Computed properties of Ga2AlBN4 (P-6m2)

The starting structure is that of BN (P6_3/mmc), with 1/2 of the B replaced by Ga and 1/4 of the B replaced by Al in one ordered arrangement.

Method
Structure relaxed by rev-vdW-DF2 in the program VASP. Also run on that structure: r2SCAN (GPAW).

Computing times, on virtual CPUs of a shared server
Method | k-points | One run
rev-vdW-DF2 (VASP) | 14×14×3 | not given
r2SCAN (GPAW) | 14×14×3 | 4.6 min on 4 CPUs
One run is the wall time to compute the 8-atom cell from scratch, at fixed geometry with those k-points, plus any analysis of its bands, orbitals and charges, which differs between methods.

A machine-learned potential finds that this structure, once disturbed, distorts and gains at least 520 meV per atom.

Properties
Property | rev-vdW-DF2 | r2SCAN
Band gap (eV) | 1.51 | 1.83
Formation energy (eV/atom) | −0.198 | n/a
Volume per atom (Å³) | 14.18 | n/a
Harmonic-mean electron mass (m_e) | 0.319 | n/a
Harmonic-mean hole mass (m_e) | 0.51 | n/a

In rev-vdW-DF2 the gap is direct; the valence edge is mainly N p; the conduction edge is mainly N s and B s.

Structure
The crystal is hexagonal (P-6m2). Its primitive cell in extended XYZ format, in Å:
8
Lattice="3.0603 0 0 -1.5301 2.6503 0 0 0 13.9901" pbc="T T T"
B 0 0 6.995
N 1.53 0.883 10.386
N 0 1.767 0
N 1.53 0.883 3.604
N 0 1.767 6.995
Al 0 0 0
Ga 0 0 10.385
Ga 0 0 3.605

Al has 3 N at 1.77 Å; Ga has 3 N at 1.77 Å; B has 3 N at 1.77 Å.